Relaxed structures: FeTi2Si2

Shear strain was applied to FeTi2Si2 between [001] and [010]. The strain is the decrease of the right angle between them, in hundredths of a radian. Indices refer to the conventional cell of the ordered crystal (Immm). Only the atoms relaxed in the strained cells.

FeTi2Si2 (Immm), relaxed in PBEsol:
{"group": "Immm", "cell": {"a": 3.615, "b": 4.952, "c": 7.56}, "sites": [["Fe", "2b", 0, 0.5, 0.5], ["Si", "4g", 0, 0.2636, 0], ["Ti", "4i", 0, 0, 0.2957]]}

FeTi2Si2 (Immm), relaxed in HSE06:
{"group": "Immm", "cell": {"a": 3.588, "b": 4.963, "c": 7.587}, "sites": [["Fe", "2b", 0, 0.5, 0.5], ["Si", "4g", 0, 0.2636, 0], ["Ti", "4i", 0, 0, 0.2939]]}

FeTi2Si2 (Immm), +1.5% shear strain between [001] and [010], relaxed in r2SCAN:
{"group": "C2/m", "cell": {"a": 9.022, "b": 3.632, "c": 4.953, "beta": 122.43}, "sites": [["Fe", "2b", 0, 0.5, 0], ["Si", "4i", 0.0003, 0, 0.7375], ["Ti", "4i", 0.2042, 0.5, 0.7046]]}

FeTi2Si2 (Immm), +1.5% shear strain between [001] and [010], relaxed in PBEsol:
{"group": "C2/m", "cell": {"a": 8.975, "b": 3.615, "c": 4.952, "beta": 122.62}, "sites": [["Fe", "2b", 0, 0.5, 0], ["Si", "4i", 0.0004, 0, 0.7368], ["Ti", "4i", 0.2043, 0.5, 0.7046]]}

FeTi2Si2 (Immm), +1.5% shear strain between [001] and [010], relaxed in HSE06:
{"group": "C2/m", "cell": {"a": 9.005, "b": 3.588, "c": 4.962, "beta": 122.58}, "sites": [["Fe", "2b", 0, 0.5, 0], ["Si", "4i", 0.0003, 0, 0.2639], ["Ti", "4i", 0.206, 0.5, 0.7075]]}

FeTi2Si2 (Immm), +3% shear strain between [001] and [010], relaxed in r2SCAN:
{"group": "C2/m", "cell": {"a": 8.96, "b": 3.632, "c": 4.953, "beta": 121.82}, "sites": [["Fe", "2b", 0, 0.5, 0], ["Si", "4i", 0.0005, 0, 0.7378], ["Ti", "4i", 0.2041, 0.5, 0.705]]}

FeTi2Si2 (Immm), +3% shear strain between [001] and [010], relaxed in PBEsol:
{"group": "C2/m", "cell": {"a": 8.913, "b": 3.615, "c": 4.952, "beta": 122.02}, "sites": [["Fe", "2b", 0, 0.5, 0], ["Si", "4i", 0.0007, 0, 0.7371], ["Ti", "4i", 0.2042, 0.5, 0.7048]]}

FeTi2Si2 (Immm), +3% shear strain between [001] and [010], relaxed in HSE06:
{"group": "C2/m", "cell": {"a": 8.943, "b": 3.588, "c": 4.963, "beta": 121.97}, "sites": [["Fe", "2b", 0, 0.5, 0], ["Si", "4i", 0.0004, 0, 0.2641], ["Ti", "4i", 0.2059, 0.5, 0.7086]]}

FeTi2Si2 (Immm), +4.5% shear strain between [001] and [010], relaxed in r2SCAN:
{"group": "C2/m", "cell": {"a": 8.898, "b": 3.632, "c": 4.954, "beta": 121.21}, "sites": [["Fe", "2b", 0, 0.5, 0], ["Si", "4i", 0.0008, 0, 0.738], ["Ti", "4i", 0.204, 0.5, 0.7054]]}

FeTi2Si2 (Immm), +4.5% shear strain between [001] and [010], relaxed in PBEsol:
{"group": "C2/m", "cell": {"a": 8.851, "b": 3.615, "c": 4.953, "beta": 121.41}, "sites": [["Fe", "2b", 0, 0.5, 0], ["Si", "4i", 0.0011, 0, 0.7375], ["Ti", "4i", 0.2042, 0.5, 0.7051]]}

FeTi2Si2 (Immm), +4.5% shear strain between [001] and [010], relaxed in HSE06:
{"group": "C2/m", "cell": {"a": 8.881, "b": 3.588, "c": 4.964, "beta": 121.36}, "sites": [["Fe", "2b", 0, 0.5, 0], ["Si", "4i", 0.0006, 0, 0.2644], ["Ti", "4i", 0.2057, 0.5, 0.7093]]}
